Relaxed structures: Cd2STe

Films of Cd2STe with (11-20) faces were cut to different thicknesses. Each has the bulk's composition, and bare surfaces. Indices refer to the conventional cell of the ordered crystal (R3m). On the cubic axes of the simpler crystal in which S and Te aren't told apart, (11-20) is of the type {110}. The in-plane lattice was held at the bulk's, and all atoms relaxed.

The (11-20) surface of Cd2STe (R3m), 4.4 Å film, relaxed in r2SCAN (VASP):
8
Lattice="7.639 -0.003 0 -2.5247 7.1798 0 0 0 15.1758" pbc="T T F"
Te 6.556 0.759 6.046
S 1.492 4.347 6.543
Cd 1.132 1.969 7.217
Cd 3.589 5.483 7.281
Cd 4.852 1.893 7.895
Cd -0.13 5.559 7.959
S 2.755 0.757 8.633
Te 5.293 4.349 9.13

The (11-20) surface of Cd2STe (R3m), 4.4 Å film, relaxed in PBEsol (GPAW):
8
Lattice="7.5485 -0.0007 0 -2.4927 7.0886 0 0 0 15.1758" pbc="T T F"
Te 6.477 0.755 6.063
S 1.471 4.295 6.531
Cd 1.125 1.943 7.221
Cd 3.549 5.411 7.276
Cd 4.795 1.866 7.9
Cd -0.122 5.487 7.954
S 2.718 0.75 8.644
Te 5.23 4.3 9.113

The (11-20) surface of Cd2STe (R3m), 6.5 Å film, relaxed in r2SCAN (VASP):
12
Lattice="7.639 -0.003 0 -2.5247 7.1798 0 0 0 17.3517" pbc="T T F"
Te 6.362 0.952 6.138
S 1.339 4.406 6.52
Cd 3.539 5.487 6.826
Cd 1.167 1.963 6.998
S 2.693 0.786 8.676
Cd 5.193 1.546 8.676
Te 5.287 4.383 8.676
Cd 0.322 5.343 8.676
Cd 1.167 1.963 10.353
Cd 3.539 5.487 10.526
S 1.339 4.406 10.831
Te 6.362 0.952 11.213

The (11-20) surface of Cd2STe (R3m), 6.5 Å film, relaxed in PBEsol (GPAW):
12
Lattice="7.5485 -0.0007 0 -2.4927 7.0886 0 0 0 17.3517" pbc="T T F"
Te 6.288 0.948 6.167
S 1.316 4.355 6.531
Cd 3.492 5.425 6.87
Cd 1.152 1.939 7.036
S 2.673 0.769 8.676
Cd 5.14 1.52 8.676
Te 5.233 4.32 8.676
Cd 0.323 5.268 8.676
Cd 1.152 1.939 10.315
Cd 3.492 5.425 10.482
S 1.316 4.355 10.821
Te 6.288 0.948 11.185

The (11-20) surface of Cd2STe (R3m), 8.7 Å film, relaxed in r2SCAN (VASP):
16
Lattice="7.639 -0.003 0 -2.5247 7.1798 0 0 0 19.5275" pbc="T T F"
Te 6.408 0.919 5.969
S 1.345 4.413 6.591
Cd 3.522 5.55 6.964
Cd 1.071 1.979 7.125
Cd 5.064 1.632 8.331
Cd 0.252 5.395 8.629
S 2.653 0.819 8.716
Te 5.224 4.409 8.819
Te 6.486 0.82 10.709
S 1.391 4.409 10.811
Cd 1.515 1.805 10.898
Cd 3.801 5.222 11.197
Cd -0.192 5.569 12.402
Cd 4.784 1.961 12.563
S 2.608 0.823 12.937
Te 5.146 4.508 13.558

The (11-20) surface of Cd2STe (R3m), 8.7 Å film, relaxed in PBEsol (GPAW):
16
Lattice="7.5485 -0.0007 0 -2.4927 7.0886 0 0 0 19.5275" pbc="T T F"
Te 6.338 0.91 6.01
S 1.323 4.364 6.618
Cd 3.476 5.488 7.02
Cd 1.057 1.958 7.169
Cd 5.009 1.608 8.345
Cd 0.249 5.324 8.648
S 2.627 0.807 8.732
Te 5.166 4.349 8.841
Te 6.412 0.805 10.687
S 1.381 4.351 10.795
Cd 1.496 1.78 10.879
Cd 3.762 5.152 11.182
Cd -0.189 5.502 12.358
Cd 4.722 1.944 12.507
S 2.569 0.819 12.91
Te 5.092 4.454 13.517
